Computed properties of Rh2PdAuNi4Ge4 (I4mm)

Rh2PdAuNi4Ge4 was built from RhPdNi2Ge2 (P4mm) by replacing 50% of the Pd by Au in an ordered pattern.

r2SCAN: meta-GGA DFT (our DFT code), gave the structure
HSE06: hybrid DFT (our DFT code), relaxed for itself
PBEsol: plane-wave DFT (our DFT code), relaxed for itself

Computing times, on virtual CPUs of a shared Intel Xeon server
Method | k-points | One run
r2SCAN (our DFT code) | 6×6×6 | 2.5 min on 1 CPU
PBEsol (our DFT code) | 6×6×6 | 76 s on 1 CPU
SCAN (VASP) | 6×6×6 | not given
HSE06 (our DFT code) | 6×6×6 | 2 min on 8 CPUs
One run is the wall time to compute the 12-atom cell from scratch, at fixed geometry with those k-points, plus any analysis of its bands, orbitals and charges, which differs between methods.

The properties listed below are for a state with no moment on Ni. HSE06 tends to make a metal's bands too wide and its moments too large, so a GGA is often nearer to measurement. The density of states is a broadened average over interpolated bands, and can be 20% or more from the value at the Fermi level itself.

The crystal is tetragonal (I4mm). Its primitive cell in fractional coordinates:
a, b, c = 5.091, 5.091, 7.186 Å; α, β, γ = 110.75°, 110.75°, 90°
Ni 0.7484 0.752 0.0004
Ni 0.252 0.2484 0.0004
Ni 0.252 0.752 0.0004
Ni 0.7484 0.2484 0.0004
Ge 0.3766 0.3766 0.7532
Ge 0.8766 0.8766 0.7532
Ge 0.1193 0.6193 0.2386
Ge 0.6269 0.1269 0.2539
Rh 0.1799 0.1799 0.3599
Rh 0.6799 0.6799 0.3599
Au 0.3184 0.8184 0.6367
Pd 0.8225 0.3225 0.6449

Formation energy (eV/atom): r2SCAN gives −0.345, HSE06 gives −0.469, PBEsol gives −0.405
Volume per atom (Å³): r2SCAN gives 13.43, HSE06 gives 13.29, PBEsol gives 13.25
Bulk modulus (GPa): PBEsol gives 197
Density of states within 0.4 eV of E_F (states/eV per atom): r2SCAN gives 0.30, HSE06 gives 0.18, PBEsol gives 0.31

It has no band gap in r2SCAN, and the states at the Fermi level are mainly Ni d and Rh d. It has none in HSE06 either.

At 0 K, r2SCAN finds no imaginary vibration at the zone centre. Its r2SCAN energy of mixing from RhPdNi2Ge2 and RhAuNi2Ge2 in the P4mm structure is −5 meV/atom.